Relaxed structures: CsCuZrSe3

One point defect at a time was put into CsCuZrSe3: Zr-on-Cu antisite; Cs vacancy. The perfect cell has 36 atoms. Its lattice was held, and the atoms relaxed.

CsCuZrSe3 (Cmcm), relaxed in r2SCAN:
{"group": "Cmcm", "cell": {"a": 3.93, "b": 16.113, "c": 10.258}, "sites": [["Cs", "4c", 0, 0.2553, 0.75], ["Cu", "4c", 0, 0.4677, 0.25], ["Se", "4c", 0, 0.058, 0.25], ["Se", "8f", 0, 0.3877, 0.052], ["Zr", "4a", 0, 0, 0]]}

CsCuZrSe3 (Cmcm), relaxed in PBEsol:
{"group": "Cmcm", "cell": {"a": 3.869, "b": 15.853, "c": 10.095}, "sites": [["Cs", "4c", 0, 0.2541, 0.75], ["Cu", "4c", 0, 0.4691, 0.25], ["Se", "4c", 0, 0.061, 0.25], ["Se", "8f", 0, 0.3859, 0.0526], ["Zr", "4a", 0, 0, 0]]}

A neutral Zr-on-Cu antisite in CsCuZrSe3 (Cmcm), 36-atom cell, relaxed in r2SCAN:
{"group": "Amm2", "cell": {"a": 10.258, "b": 11.789, "c": 16.113}, "sites": [["Cs", "2a", 0, 0, 0.0762], ["Cs", "2b", 0.5, 0, 0.5845], ["Cs", "4d", 0, 0.1654, 0.5809], ["Cs", "4e", 0.5, 0.1649, 0.0877], ["Cu", "2a", 0, 0, 0.8016], ["Cu", "4d", 0, 0.1633, 0.3002], ["Cu", "4e", 0.5, 0.1589, 0.371], ["Se", "2a", 0, 0, 0.3934], ["Se", "2b", 0.5, 0, 0.2772], ["Se", "4c", 0.2042, 0, 0.7242], ["Se", "4c", 0.2978, 0, 0.947], ["Se", "4d", 0, 0.169, 0.8911], ["Se", "4e", 0.5, 0.1853, 0.769], ["Se", "8f", 0.1959, 0.1622, 0.2193], ["Se", "8f", 0.3017, 0.1663, 0.4488], ["Zr", "2b", 0.5, 0, 0.852], ["Zr", "4c", 0.2489, 0, 0.3347], ["Zr", "8f", 0.2447, 0.1775, 0.8328]]}

A neutral Zr-on-Cu antisite in CsCuZrSe3 (Cmcm), 36-atom cell, relaxed in PBEsol:
{"group": "Amm2", "cell": {"a": 10.095, "b": 11.607, "c": 15.853}, "sites": [["Cs", "2a", 0, 0, 0.0764], ["Cs", "2b", 0.5, 0, 0.5838], ["Cs", "4d", 0, 0.1652, 0.5827], ["Cs", "4e", 0.5, 0.1638, 0.0853], ["Cu", "2a", 0, 0, 0.8033], ["Cu", "4d", 0, 0.163, 0.3013], ["Cu", "4e", 0.5, 0.1606, 0.3703], ["Se", "2a", 0, 0, 0.3966], ["Se", "2b", 0.5, 0, 0.2754], ["Se", "4c", 0.2043, 0, 0.723], ["Se", "4c", 0.2978, 0, 0.9476], ["Se", "4d", 0, 0.1695, 0.8939], ["Se", "4e", 0.5, 0.1871, 0.7655], ["Se", "8f", 0.1956, 0.1615, 0.2173], ["Se", "8f", 0.3017, 0.1661, 0.4512], ["Zr", "2b", 0.5, 0, 0.8496], ["Zr", "4c", 0.2488, 0, 0.3349], ["Zr", "8f", 0.2451, 0.1784, 0.8328]]}

A neutral Cs vacancy in CsCuZrSe3 (Cmcm), 36-atom cell, relaxed in r2SCAN:
{"group": "Amm2", "cell": {"a": 10.258, "b": 11.789, "c": 16.113}, "sites": [["Cs", "2a", 0, 0, 0.4127], ["Cs", "4d", 0, 0.1645, 0.9122], ["Cs", "4e", 0.5, 0.185, 0.4221], ["Cu", "2a", 0, 0, 0.1371], ["Cu", "2b", 0.5, 0, 0.2019], ["Cu", "4d", 0, 0.1682, 0.635], ["Cu", "4e", 0.5, 0.1677, 0.6954], ["Se", "2a", 0, 0, 0.7236], ["Se", "2b", 0.5, 0, 0.6045], ["Se", "4c", 0.1967, 0, 0.0565], ["Se", "4c", 0.3024, 0, 0.2811], ["Se", "4d", 0, 0.1674, 0.2266], ["Se", "4e", 0.5, 0.162, 0.1084], ["Se", "8f", 0.1968, 0.1681, 0.5541], ["Se", "8f", 0.3037, 0.1646, 0.7768], ["Zr", "4c", 0.2522, 0, 0.6657], ["Zr", "8f", 0.252, 0.1665, 0.1675]]}

A neutral Cs vacancy in CsCuZrSe3 (Cmcm), 36-atom cell, relaxed in PBEsol:
{"group": "Amm2", "cell": {"a": 10.095, "b": 11.607, "c": 15.853}, "sites": [["Cs", "2a", 0, 0, 0.4137], ["Cs", "4d", 0, 0.1644, 0.9133], ["Cs", "4e", 0.5, 0.1838, 0.4212], ["Cu", "2a", 0, 0, 0.1386], ["Cu", "2b", 0.5, 0, 0.2011], ["Cu", "4d", 0, 0.168, 0.6362], ["Cu", "4e", 0.5, 0.1687, 0.6931], ["Se", "2a", 0, 0, 0.7268], ["Se", "2b", 0.5, 0, 0.6013], ["Se", "4c", 0.1961, 0, 0.055], ["Se", "4c", 0.3028, 0, 0.2832], ["Se", "4d", 0, 0.1676, 0.2297], ["Se", "4e", 0.5, 0.1607, 0.1048], ["Se", "8f", 0.1963, 0.1683, 0.5523], ["Se", "8f", 0.305, 0.1644, 0.7784], ["Zr", "4c", 0.2516, 0, 0.6653], ["Zr", "8f", 0.2518, 0.1666, 0.1679]]}
